Relaxed structures: HfCl3

Hydrostatic pressure was applied to HfCl3. The atoms and the lattice relaxed at each pressure.

HfCl3 (P63/mcm), relaxed in r2SCAN+D3(BJ) (VASP):
{"group": "P6_3/mcm", "cell": {"a": 6.32, "c": 5.91}, "sites": [["Cl", "6g", 0, 0.3211, 0.25], ["Hf", "2b", 0, 0, 0]]}

HfCl3 (P63/mcm), relaxed in PBE+D3(BJ) (GPAW):
{"group": "P6_3/mcm", "cell": {"a": 6.292, "c": 5.93}, "sites": [["Cl", "6g", 0, 0.3243, 0.25], ["Hf", "2b", 0, 0, 0]]}

HfCl3 (P63/mcm), relaxed in LDA (SIESTA):
{"group": "P6_3/mcm", "cell": {"a": 6.059, "c": 5.807}, "sites": [["Cl", "6g", 0, 0.3319, 0.25], ["Hf", "2b", 0, 0, 0]]}

HfCl3 (P63/mcm), at 0.5 GPa, relaxed in r2SCAN+D3(BJ) (VASP):
{"group": "P6_3/mcm", "cell": {"a": 6.235, "c": 5.892}, "sites": [["Cl", "6g", 0, 0.3253, 0.25], ["Hf", "2b", 0, 0, 0]]}

HfCl3 (P63/mcm), at 0.5 GPa, relaxed in PBE+D3(BJ) (GPAW):
{"group": "P6_3/mcm", "cell": {"a": 6.21, "c": 5.912}, "sites": [["Cl", "6g", 0, 0.3284, 0.25], ["Hf", "2b", 0, 0, 0]]}

HfCl3 (P63/mcm), at 0.5 GPa, relaxed in LDA (SIESTA):
{"group": "P6_3/mcm", "cell": {"a": 6.004, "c": 5.792}, "sites": [["Cl", "6g", 0, 0.3348, 0.25], ["Hf", "2b", 0, 0, 0]]}

HfCl3 (P63/mcm), at 1 GPa, relaxed in r2SCAN+D3(BJ) (VASP):
{"group": "P6_3/mcm", "cell": {"a": 6.17, "c": 5.876}, "sites": [["Cl", "6g", 0, 0.3286, 0.25], ["Hf", "2b", 0, 0, 0]]}

HfCl3 (P63/mcm), at 1 GPa, relaxed in PBE+D3(BJ) (GPAW):
{"group": "P6_3/mcm", "cell": {"a": 6.148, "c": 5.895}, "sites": [["Cl", "6g", 0, 0.3316, 0.25], ["Hf", "2b", 0, 0, 0]]}

HfCl3 (P63/mcm), at 1 GPa, relaxed in LDA (SIESTA):
{"group": "P6_3/mcm", "cell": {"a": 5.962, "c": 5.779}, "sites": [["Cl", "6g", 0, 0.3372, 0.25], ["Hf", "2b", 0, 0, 0]]}

HfCl3 (P63/mcm), at 1.5 GPa, relaxed in r2SCAN+D3(BJ) (VASP):
{"group": "P6_3/mcm", "cell": {"a": 6.117, "c": 5.86}, "sites": [["Cl", "6g", 0, 0.3313, 0.25], ["Hf", "2b", 0, 0, 0]]}

HfCl3 (P63/mcm), at 1.5 GPa, relaxed in PBE+D3(BJ) (GPAW):
{"group": "P6_3/mcm", "cell": {"a": 6.096, "c": 5.88}, "sites": [["Cl", "6g", 0, 0.3343, 0.25], ["Hf", "2b", 0, 0, 0]]}

HfCl3 (P63/mcm), at 1.5 GPa, relaxed in LDA (SIESTA):
{"group": "P6_3/mcm", "cell": {"a": 5.923, "c": 5.766}, "sites": [["Cl", "6g", 0, 0.3392, 0.25], ["Hf", "2b", 0, 0, 0]]}

HfCl3 (P63/mcm), at 2 GPa, relaxed in r2SCAN+D3(BJ) (VASP):
{"group": "P6_3/mcm", "cell": {"a": 6.072, "c": 5.845}, "sites": [["Cl", "6g", 0, 0.3337, 0.25], ["Hf", "2b", 0, 0, 0]]}

HfCl3 (P63/mcm), at 2 GPa, relaxed in PBE+D3(BJ) (GPAW):
{"group": "P6_3/mcm", "cell": {"a": 6.052, "c": 5.865}, "sites": [["Cl", "6g", 0, 0.3365, 0.25], ["Hf", "2b", 0, 0, 0]]}

HfCl3 (P63/mcm), at 2 GPa, relaxed in LDA (SIESTA):
{"group": "P6_3/mcm", "cell": {"a": 5.888, "c": 5.753}, "sites": [["Cl", "6g", 0, 0.3411, 0.25], ["Hf", "2b", 0, 0, 0]]}
